Relaxed structures: TaMo2B2

In TaMo2B2, one B atom in 12 was replaced by C or Al. All runs used one cell of 30 atoms, in which the atoms and the lattice relaxed.

TaMo2B2 (P4/mbm), relaxed in SG4 (VASP):
{"group": "P4/mbm", "cell": {"a": 6.068, "c": 3.156}, "sites": [["B", "4g", 0.1111, 0.3889, 0], ["Mo", "4h", 0.1734, 0.6734, 0.5], ["Ta", "2a", 0, 0, 0]]}

C substituting for B in TaMo2B2 (P4/mbm), 1 in 12, relaxed in r2SCAN (VASP):
{"group": "Amm2", "cell": {"a": 9.525, "b": 8.603, "c": 8.613}, "sites": [["B", "2a", 0, 0, 0.1108], ["B", "4c", 0.3338, 0, 0.1101], ["B", "4c", 0.334, 0, 0.8898], ["B", "4d", 0, 0.1105, 0.4996], ["B", "8f", 0.3326, 0.1102, 0.5002], ["C", "2a", 0, 0, 0.8917], ["Mo", "2b", 0.5, 0, 0.3257], ["Mo", "2b", 0.5, 0, 0.6739], ["Mo", "4c", 0.1661, 0, 0.3263], ["Mo", "4c", 0.1669, 0, 0.675], ["Mo", "4e", 0.5, 0.1732, 0.9994], ["Mo", "8f", 0.1661, 0.1721, 0.9991], ["Ta", "4d", 0, 0.2479, 0.7507], ["Ta", "8f", 0.3328, 0.25, 0.2497]]}

C substituting for B in TaMo2B2 (P4/mbm), 1 in 12, relaxed in PBEsol (VASP):
{"group": "Amm2", "cell": {"a": 9.463, "b": 8.56, "c": 8.569}, "sites": [["B", "2a", 0, 0, 0.1125], ["B", "4c", 0.3338, 0, 0.1108], ["B", "4c", 0.3341, 0, 0.8891], ["B", "4d", 0, 0.1112, 0.4997], ["B", "8f", 0.3326, 0.111, 0.5002], ["C", "2a", 0, 0, 0.8888], ["Mo", "2b", 0.5, 0, 0.3262], ["Mo", "2b", 0.5, 0, 0.6734], ["Mo", "4c", 0.1662, 0, 0.3268], ["Mo", "4c", 0.1666, 0, 0.6753], ["Mo", "4e", 0.5, 0.173, 0.9993], ["Mo", "8f", 0.1658, 0.171, 0.999], ["Ta", "4d", 0, 0.2479, 0.7507], ["Ta", "8f", 0.3328, 0.25, 0.2496]]}

C substituting for B in TaMo2B2 (P4/mbm), 1 in 12, relaxed in SG4 (VASP):
{"group": "Amm2", "cell": {"a": 9.46, "b": 8.56, "c": 8.569}, "sites": [["B", "2a", 0, 0, 0.1131], ["B", "4c", 0.3337, 0, 0.111], ["B", "4c", 0.3341, 0, 0.8889], ["B", "4d", 0, 0.1114, 0.4997], ["B", "8f", 0.3326, 0.1113, 0.5002], ["C", "2a", 0, 0, 0.8879], ["Mo", "2b", 0.5, 0, 0.3264], ["Mo", "2b", 0.5, 0, 0.6731], ["Mo", "4c", 0.1662, 0, 0.3272], ["Mo", "4c", 0.1666, 0, 0.6751], ["Mo", "4e", 0.5, 0.1727, 0.9993], ["Mo", "8f", 0.1657, 0.1706, 0.999], ["Ta", "4d", 0, 0.2479, 0.7507], ["Ta", "8f", 0.3328, 0.25, 0.2496]]}

Al substituting for B in TaMo2B2 (P4/mbm), 1 in 12, relaxed in r2SCAN (VASP):
{"group": "Amm2", "cell": {"a": 9.574, "b": 8.73, "c": 8.713}, "sites": [["Al", "2a", 0, 0, 0.8857], ["B", "2a", 0, 0, 0.1303], ["B", "4c", 0.3334, 0, 0.8908], ["B", "4c", 0.3335, 0, 0.1098], ["B", "4d", 0, 0.1087, 0.4991], ["B", "8f", 0.3364, 0.1104, 0.4989], ["Mo", "2b", 0.5, 0, 0.3261], ["Mo", "2b", 0.5, 0, 0.6761], ["Mo", "4c", 0.169, 0, 0.3262], ["Mo", "4c", 0.171, 0, 0.6604], ["Mo", "4e", 0.5, 0.1715, 0.0017], ["Mo", "8f", 0.1727, 0.1864, 0.0039], ["Ta", "4d", 0, 0.2422, 0.2455], ["Ta", "8f", 0.335, 0.2495, 0.7509]]}

Al substituting for B in TaMo2B2 (P4/mbm), 1 in 12, relaxed in PBEsol (VASP):
{"group": "Amm2", "cell": {"a": 9.511, "b": 8.686, "c": 8.676}, "sites": [["Al", "2a", 0, 0, 0.885], ["B", "2a", 0, 0, 0.13], ["B", "4c", 0.3328, 0, 0.8902], ["B", "4c", 0.3334, 0, 0.1105], ["B", "4d", 0, 0.1094, 0.499], ["B", "8f", 0.3368, 0.1111, 0.4989], ["Mo", "2b", 0.5, 0, 0.3268], ["Mo", "2b", 0.5, 0, 0.6752], ["Mo", "4c", 0.1693, 0, 0.3267], ["Mo", "4c", 0.1713, 0, 0.6596], ["Mo", "4e", 0.5, 0.1713, 0.0016], ["Mo", "8f", 0.1729, 0.186, 0.0043], ["Ta", "4d", 0, 0.242, 0.2457], ["Ta", "8f", 0.3351, 0.2494, 0.751]]}

Al substituting for B in TaMo2B2 (P4/mbm), 1 in 12, relaxed in SG4 (VASP):
{"group": "Amm2", "cell": {"a": 9.508, "b": 8.686, "c": 8.675}, "sites": [["Al", "2a", 0, 0, 0.8849], ["B", "2a", 0, 0, 0.13], ["B", "4c", 0.3328, 0, 0.8898], ["B", "4c", 0.3333, 0, 0.1109], ["B", "4d", 0, 0.1097, 0.499], ["B", "8f", 0.3368, 0.1113, 0.4989], ["Mo", "2b", 0.5, 0, 0.3268], ["Mo", "2b", 0.5, 0, 0.6749], ["Mo", "4c", 0.1693, 0, 0.327], ["Mo", "4c", 0.1713, 0, 0.6594], ["Mo", "4e", 0.5, 0.1712, 0.0017], ["Mo", "8f", 0.1729, 0.1857, 0.0043], ["Ta", "4d", 0, 0.2421, 0.2457], ["Ta", "8f", 0.3351, 0.2494, 0.7509]]}
